Relaxed structures: Ti13Ni2

The amount of Mo in Ti13Ni2 was varied, by putting it in place of one Ti atom (next to 3 Ni and 11 Ti) in cells of 30 and 15 atoms. In each cell the atoms and the lattice relaxed.

Ti13Ni2 (P-1), relaxed in HSE06:
{"group": "P-1", "cell": {"a": 5.408, "b": 7.043, "c": 7.086, "alpha": 66.01, "beta": 79.95, "gamma": 83.39}, "sites": [["Ni", "2i", 0.0654, 0.783, 0.3824], ["Ti", "1a", 0, 0, 0], ["Ti", "2i", 0.1067, 0.4692, 0.7151], ["Ti", "2i", 0.1852, 0.243, 0.1473], ["Ti", "2i", 0.2534, 0.9547, 0.5874], ["Ti", "2i", 0.3023, 0.6571, 0.9727], ["Ti", "2i", 0.4152, 0.3938, 0.3876], ["Ti", "2i", 0.4948, 0.8556, 0.2102]]}

Ti13Ni2 (P-1), relaxed in HISS:
{"group": "P-1", "cell": {"a": 5.405, "b": 7.059, "c": 7.082, "alpha": 65.58, "beta": 79.53, "gamma": 82.5}, "sites": [["Ni", "2i", 0.0734, 0.7798, 0.383], ["Ti", "1a", 0, 0, 0], ["Ti", "2i", 0.1022, 0.4634, 0.7155], ["Ti", "2i", 0.1767, 0.2456, 0.1476], ["Ti", "2i", 0.2522, 0.9673, 0.582], ["Ti", "2i", 0.3083, 0.6603, 0.9723], ["Ti", "2i", 0.4259, 0.3959, 0.386], ["Ti", "2i", 0.4933, 0.8562, 0.2097]]}

Mo substituting for Ti (next to 3 Ni and 11 Ti) in Ti13Ni2 (P-1), 3.85% Mo, relaxed in r2SCAN:
30
Lattice="-0.4915 4.2264 -6.3934 4.1637 -2.8101 -6.3881 -6.1118 -6.973 -0.0668" pbc="T T T"
Ti -2.408 -5.587 -12.75
Ti -0.98 -3.502 -11.869
Ni -1.841 -5.995 -10.356
Mo 0.414 -1.601 -10.43
Ti -3.275 -4.005 -10.198
Ti -0.431 -4.297 -9.094
Ti 2.055 0.38 -8.872
Ni -1.924 -2.329 -8.844
Ti -0.566 -0.234 -8.339
Ti -1.312 -7.229 -8.216
Ti -4.096 -2.377 -7.76
Ti 1.359 -2.375 -7.822
Ti -2.625 -4.867 -7.37
Ti 0.18 -5.201 -6.62
Ti -1.248 -2.765 -6.482
Ti 0.816 1.718 -6.547
Ti -3.296 -7.33 -6.279
Ti -2.516 -0.292 -6.288
Ti 0.158 -0.69 -5.475
Ti -3.767 -3.219 -5.076
Ti 1.561 -3.214 -5.027
Ti -1.777 -5.348 -4.631
Ti -1.156 1.578 -4.507
Ti -4.412 -5.922 -3.961
Ni -0.724 -3.143 -4.011
Ti -2.07 -1.188 -3.797
Ti 0.814 -1.566 -2.653
Ti -2.879 -3.842 -2.528
Ni -0.504 0.413 -2.37
Ti -1.366 -2.1 -0.974

Mo substituting for Ti (next to 3 Ni and 11 Ti) in Ti13Ni2 (P-1), 3.85% Mo, relaxed in PBEsol:
30
Lattice="-0.3229 4.2425 -6.3863 4.1399 -2.7091 -6.4152 -6.0398 -7.0086 0.083" pbc="T T T"
Ti -2.216 -5.471 -12.694
Ti -0.763 -3.425 -11.672
Ni -1.65 -5.96 -10.262
Mo 0.601 -1.574 -10.274
Ti -3.068 -3.947 -10.084
Ti -0.289 -4.314 -8.962
Ti 2.124 0.436 -8.926
Ni -1.716 -2.297 -8.756
Ti -0.405 -0.209 -8.239
Ti -1.196 -7.13 -8.04
Ti 1.357 -2.344 -7.719
Ti -3.892 -2.356 -7.63
Ti -2.515 -4.828 -7.295
Ti 0.287 -5.139 -6.453
Ti 0.916 1.775 -6.524
Ti -1.12 -2.746 -6.361
Ti -2.346 -0.275 -6.279
Ti -3.22 -7.288 -6.185
Ti 0.239 -0.627 -5.405
Ti 1.656 -3.04 -5.083
Ti -3.597 -3.216 -5.021
Ti -1.751 -5.334 -4.57
Ti -1.085 1.648 -4.589
Ni -0.562 -3.159 -3.942
Ti -4.331 -5.888 -3.813
Ti -2.005 -1.183 -3.786
Ti 0.836 -1.49 -2.63
Ti -2.821 -3.875 -2.477
Ni -0.582 0.494 -2.418
Ti -1.339 -2.106 -1.048

Mo substituting for Ti (next to 3 Ni and 11 Ti) in Ti13Ni2 (P-1), 3.85% Mo, relaxed in HSE06:
30
Lattice="-0.5351 4.2235 -6.3661 4.1748 -2.7957 -6.3251 -6.1526 -6.9351 -0.0831" pbc="T T T"
Ti -1.101 -3.428 -11.814
Mo 0.39 -1.524 -10.36
Ni -1.867 -5.951 -10.281
Ti -3.344 -4.011 -10.135
Ti -0.47 -4.216 -9.058
Ni -1.994 -2.301 -8.829
Ti 1.982 0.396 -8.811
Ti -0.656 -0.223 -8.273
Ti -1.38 -7.222 -8.184
Ti 1.393 -2.348 -7.805
Ti -4.132 -2.324 -7.742
Ti -2.646 -4.83 -7.32
Ti 0.12 -5.184 -6.587
Ti -1.297 -2.723 -6.488
Ti 0.789 1.704 -6.523
Ti -6.615 -2.76 -6.303
Ti -3.335 -7.286 -6.242
Ti -2.576 -0.247 -6.215
Ti 0.113 -0.687 -5.461
Ti -3.828 -3.194 -5.059
Ti 1.543 -3.22 -5.004
Ti -1.812 -5.27 -4.593
Ti -1.176 1.545 -4.448
Ni -0.711 -3.127 -3.996
Ti -4.431 -5.911 -3.948
Ti -2.073 -1.233 -3.774
Ti 0.816 -1.558 -2.637
Ti -2.96 -3.773 -2.514
Ni -0.482 0.39 -2.355
Ti -1.383 -2.052 -0.92

Mo substituting for Ti (next to 3 Ni and 11 Ti) in Ti13Ni2 (P-1), 7.69% Mo, relaxed in r2SCAN:
15
Lattice="5.3688 -0.0347 0.0195 0.7217 7.0074 0.0406 1.1958 2.7907 6.4112" pbc="T T T"
Ti 6.082 6.957 0.095
Ti 4.074 2.434 0.171
Ti 1.43 2.061 0.966
Ti 3.497 6.53 1.433
Ti 5.512 4.346 1.903
Mo 2.892 3.924 2.428
Ni 1.22 6.638 2.498
Ti 4.499 1.574 2.643
Ti 2.701 8.238 3.783
Ti 4.479 5.929 3.957
Ni 5.935 3.184 4.074
Ti 1.873 5.341 4.547
Ti 3.704 3.168 5.08
Ti 5.912 7.665 5.519
Ti 3.286 7.327 6.263

Mo substituting for Ti (next to 3 Ni and 11 Ti) in Ti13Ni2 (P-1), 7.69% Mo, relaxed in PBEsol:
15
Lattice="5.1758 0.0695 -0.1515 0.8312 7.0323 -0.105 1.0025 2.7064 6.334" pbc="T T T"
Ti 3.965 2.551 -0.086
Ti 0.836 7.035 -0.085
Ti 1.421 2.09 1.06
Ti 3.557 6.667 1.073
Ti 5.212 4.465 1.566
Ni 1.369 6.539 2.329
Ti 4.256 1.61 2.429
Mo 2.762 3.92 2.441
Ti 4.24 5.904 3.629
Ti 2.695 8.191 3.623
Ni 5.608 3.27 3.773
Ti 1.759 5.31 4.509
Ti 3.444 3.148 4.941
Ti 5.656 7.719 5.051
Ti 3.117 7.269 6.184

Mo substituting for Ti (next to 3 Ni and 11 Ti) in Ti13Ni2 (P-1), 7.69% Mo, relaxed in HSE06:
15
Lattice="5.3947 -0.0258 0.0233 0.7367 6.9832 0.0249 1.2106 2.7678 6.3878" pbc="T T T"
Ti 6.126 6.938 0.099
Ti 4.109 2.456 0.193
Ti 1.418 2.05 0.942
Ti 3.516 6.497 1.405
Ti 5.587 4.338 1.897
Mo 2.959 3.913 2.394
Ni 1.25 6.609 2.491
Ti 4.535 1.538 2.628
Ti 2.71 8.208 3.749
Ti 4.497 5.941 3.936
Ni 5.922 3.18 4.051
Ti 1.878 5.289 4.51
Ti 3.753 3.172 5.086
Ti 5.963 7.647 5.518
Ti 3.305 7.26 6.202

Mo substituting for Ti (next to 3 Ni and 11 Ti) in Ti13Ni2 (P-1), 7.69% Mo, relaxed in HISS:
15
Lattice="5.3666 -0.0107 -0.0112 0.7526 7.0021 0.0173 1.1711 2.7753 6.37" pbc="T T T"
Ti 6.114 6.965 0.06
Ti 4.104 2.478 0.167
Ti 1.412 2.052 0.946
Ti 3.51 6.517 1.345
Ti 5.574 4.371 1.856
Mo 2.969 3.938 2.386
Ni 1.295 6.614 2.491
Ti 4.512 1.518 2.579
Ti 2.707 8.252 3.741
Ti 4.423 5.976 3.885
Ni 5.84 3.215 3.978
Ti 1.822 5.296 4.497
Ti 3.718 3.21 5.066
Ti 5.902 7.698 5.459
Ti 3.249 7.257 6.182
